Relaxed structures: BaNi2As2

Films of BaNi2As2 were cut with (001), (010) or (110) faces. Each has the bulk's composition, and bare surfaces. Indices refer to the conventional cell of the ordered crystal (C2/m). The in-plane lattice was held at the bulk's, and all atoms relaxed.

The (001) surface of BaNi2As2 (C2/m), 11.9 Å film, relaxed in PBE (Quantum ESPRESSO):
15
Lattice="4.1802 0 0 -2.0901 6.1664 0 0 0 23.855" pbc="T T F"
As 2.09 1.312 6.515
Ni 0 1.933 7.272
Ba 2.09 4.886 7.742
Ni 2.09 1.504 8.852
As 0 2.391 9.515
As 0 5.833 10.413
Ni 0 0.569 11.101
Ba 2.09 3.38 11.928
Ni 2.09 0.024 12.754
As 0 0.927 13.442
As 0 4.369 14.34
Ni 2.09 5.256 15.003
Ba 2.09 1.874 16.113
Ni 0 4.827 16.583
As 2.09 5.448 17.34

The (010) surface of BaNi2As2 (C2/m), 8.4 Å film, relaxed in PBE (Quantum ESPRESSO):
20
Lattice="11.635 -0.0058 0 -0.0405 4.2089 0 0 0 19.2724" pbc="T T F"
As 2.378 1.845 6.247
As 9.216 2.358 6.247
Ba 5.797 2.102 6.591
Ni 8.498 0.258 6.885
Ni 3.096 3.945 6.885
Ba 0 0 7.911
Ni 3.061 1.754 8.502
Ni 8.534 2.449 8.502
As 7.515 0.303 8.968
As 4.079 3.9 8.968
As 9.917 1.793 10.305
As 1.677 2.41 10.305
Ni 2.737 0.347 10.771
Ni 8.858 3.856 10.771
Ba 5.797 2.102 11.361
Ni 8.934 1.838 12.387
Ni 2.661 2.365 12.387
Ba 0 0 12.681
As 3.419 0.256 13.025
As 8.176 3.947 13.025

The (110) surface of BaNi2As2 (C2/m), 11.8 Å film, relaxed in PBE (Quantum ESPRESSO):
15
Lattice="4.209 0.0019 0 -2.0484 6.1804 0 0 0 23.578" pbc="T T F"
As -0.347 5.067 6.374
Ni 1.754 4.462 7.121
Ba -0.302 1.458 7.599
Ni -0.395 4.835 8.707
As 1.745 3.919 9.336
As 2.162 0.363 10.314
Ni 2.252 5.6 10.941
Ba 0.001 2.819 11.789
Ni 1.959 0.039 12.637
As 2.05 5.276 13.264
As 2.466 1.72 14.242
Ni 0.397 0.803 14.871
Ba 0.304 4.18 15.979
Ni 2.458 1.177 16.457
As 0.349 0.571 17.204
